Relaxed structures: MgHgI2

The amount of Cl in MgHgI2 was varied, by putting it in place of one I atom in cells of 32 and 8 atoms. In each cell the atoms and the lattice relaxed.

MgHgI2 (P63/mmc), relaxed in HSE06 (our DFT code):
{"group": "P6_3/mmc", "cell": {"a": 4.162, "c": 24.703}, "sites": [["Hg", "2c", "1/3", "2/3", 0.25], ["I", "4f", "1/3", "2/3", 0.0673], ["Mg", "2a", 0, 0, 0]]}

MgHgI2 (P63/mmc), relaxed in PBEsol (our DFT code):
{"group": "P6_3/mmc", "cell": {"a": 4.088, "c": 22.561}, "sites": [["Hg", "2c", "1/3", "2/3", 0.25], ["I", "4f", "1/3", "2/3", 0.0746], ["Mg", "2a", 0, 0, 0]]}

MgHgI2 (P63/mmc), relaxed in LDA (GPAW) (doubtful: it relaxed to a cell whose proportions differ from the given one's by over 8%):
{"group": "P6_3/mmc", "cell": {"a": 4.002, "c": 21.365}, "sites": [["Hg", "2c", "1/3", "2/3", 0.25], ["I", "4f", "1/3", "2/3", 0.0789], ["Mg", "2a", 0, 0, 0]]}

MgHgI2 (P63/mmc), relaxed in r2SCAN+SOC (our DFT code):
{"group": "P6_3/mmc", "cell": {"a": 4.145, "c": 22.963}, "sites": [["Hg", "2c", "1/3", "2/3", 0.25], ["I", "4f", "1/3", "2/3", 0.0732], ["Mg", "2a", 0, 0, 0]]}

Cl substituting for I in MgHgI2 (P63/mmc), 6.25% Cl, relaxed in PBEsol (our DFT code):
{"group": "P3m1", "cell": {"a": 8.116, "c": 22.59}, "sites": [["Cl", "1a", 0, 0, 0.0548], ["Hg", "1a", 0, 0, 0.248], ["Hg", "1c", "2/3", "1/3", 0.7519], ["Hg", "3d", 0.1653, 0.3306, 0.7503], ["Hg", "3d", 0.5019, 0.0038, 0.2505], ["I", "1a", 0, 0, 0.4252], ["I", "1c", "2/3", "1/3", 0.5753], ["I", "1c", "2/3", "1/3", 0.9292], ["I", "3d", 0, 0.5, 0.4253], ["I", "3d", 0.0009, 0.5005, 0.0763], ["I", "3d", 0.1666, 0.3333, 0.5752], ["I", "3d", 0.1674, 0.3348, 0.9254], ["Mg", "1b", "1/3", "2/3", 0.0007], ["Mg", "1b", "1/3", "2/3", 0.5003], ["Mg", "3d", 0.3236, 0.1618, 0.0017], ["Mg", "3d", 0.3334, 0.1667, 0.5002]]}

Cl substituting for I in MgHgI2 (P63/mmc), 6.25% Cl, relaxed in r2SCAN (our DFT code) (doubtful: the cells may differ in a second way, such as a distortion that only some of them made, so their differences needn't come from the stated change):
{"group": "P3m1", "cell": {"a": 8.25, "c": 22.791}, "sites": [["Cl", "1a", 0, 0, 0.0547], ["Hg", "1a", 0, 0, 0.2376], ["Hg", "1c", "2/3", "1/3", 0.7524], ["Hg", "3d", 0.1361, 0.2722, 0.7507], ["Hg", "3d", 0.5311, 0.0621, 0.2508], ["I", "1a", 0, 0, 0.4254], ["I", "1c", "2/3", "1/3", 0.5737], ["I", "1c", "2/3", "1/3", 0.9312], ["I", "3d", 0.0002, 0.5001, 0.4259], ["I", "3d", 0.001, 0.5005, 0.0765], ["I", "3d", 0.1666, 0.3331, 0.5738], ["I", "3d", 0.1675, 0.3351, 0.9276], ["Mg", "1b", "1/3", "2/3", 0.0021], ["Mg", "1b", "1/3", "2/3", 0.4999], ["Mg", "3d", 0.3232, 0.1616, 0.0027], ["Mg", "3d", 0.3332, 0.1666, 0.4997]]}

Cl substituting for I in MgHgI2 (P63/mmc), 6.25% Cl, relaxed in r2SCAN+SOC (our DFT code) (doubtful: it relaxed to a cell whose proportions differ from the given one's by over 8%):
{"group": "P3m1", "cell": {"a": 8.253, "c": 22.666}, "sites": [["Cl", "1a", 0, 0, 0.055], ["Hg", "1a", 0, 0, 0.2368], ["Hg", "1c", "2/3", "1/3", 0.7526], ["Hg", "3d", 0.1322, 0.2645, 0.7508], ["Hg", "3d", 0.5348, 0.0696, 0.2508], ["I", "1a", 0, 0, 0.4249], ["I", "1c", "2/3", "1/3", 0.5741], ["I", "1c", "2/3", "1/3", 0.9309], ["I", "3d", 0.0002, 0.5001, 0.4254], ["I", "3d", 0.001, 0.5005, 0.077], ["I", "3d", 0.1665, 0.3331, 0.5742], ["I", "3d", 0.1675, 0.335, 0.9272], ["Mg", "1b", "1/3", "2/3", 0.0021], ["Mg", "1b", "1/3", "2/3", 0.4999], ["Mg", "3d", 0.323, 0.1615, 0.0028], ["Mg", "3d", 0.3331, 0.1666, 0.4997]]}

Cl substituting for I in MgHgI2 (P63/mmc), 25% Cl, relaxed in HSE06 (our DFT code):
8
Lattice="4.0498 0 0 -2.0249 3.5073 0 0 0 24.1361" pbc="T T T"
Mg 0 0 0.275
Cl 0 2.338 1.489
Hg 0 2.338 5.818
I 0 2.338 10.296
Mg 0 0 11.998
I 2.025 1.169 13.698
Hg 2.025 1.169 18.199
I 2.025 1.169 22.703

Cl substituting for I in MgHgI2 (P63/mmc), 25% Cl, relaxed in PBEsol (our DFT code):
8
Lattice="3.9793 0 0 -1.9896 3.4462 0 0 0 22.1093" pbc="T T T"
Mg 0 0 0.216
Cl 0 2.297 1.445
Hg 0 2.297 5.374
I 0 2.297 9.306
Mg 0 0 11.029
I 1.99 1.149 12.751
Hg 1.99 1.149 16.668
I 1.99 1.149 20.593

Cl substituting for I in MgHgI2 (P63/mmc), 25% Cl, relaxed in r2SCAN (our DFT code):
8
Lattice="4.0322 0 0 -2.0161 3.492 0 0 0 22.425" pbc="T T T"
Mg 0 0 0.271
Cl 0 2.328 1.496
Hg 0 2.328 5.368
I 0 2.328 9.435
Mg 0 0 11.154
I 2.016 1.164 12.87
Hg 2.016 1.164 16.922
I 2.016 1.164 20.972

Cl substituting for I in MgHgI2 (P63/mmc), 25% Cl, relaxed in LDA (GPAW) (doubtful: it relaxed to a cell whose proportions differ from the given one's by over 8%):
8
Lattice="3.8953 0 0 -1.9477 3.3735 0 0 0 20.766" pbc="T T T"
Mg 0 0 0.287
Cl 0 2.249 1.511
Hg 0 2.249 4.956
I 0 2.249 8.587
Mg 0 0 10.312
I 1.948 1.124 12.034
Hg 1.948 1.124 15.675
I 1.948 1.124 19.319

Cl substituting for I in MgHgI2 (P63/mmc), 25% Cl, relaxed in r2SCAN+SOC (our DFT code):
8
Lattice="4.03 0 0 -2.015 3.4901 0 0 0 22.3458" pbc="T T T"
Mg 0 0 0.28
Cl 0 2.327 1.504
Hg 0 2.327 5.352
I 0 2.327 9.385
Mg 0 0 11.106
I 2.015 1.163 12.824
Hg 2.015 1.163 16.862
I 2.015 1.163 20.898
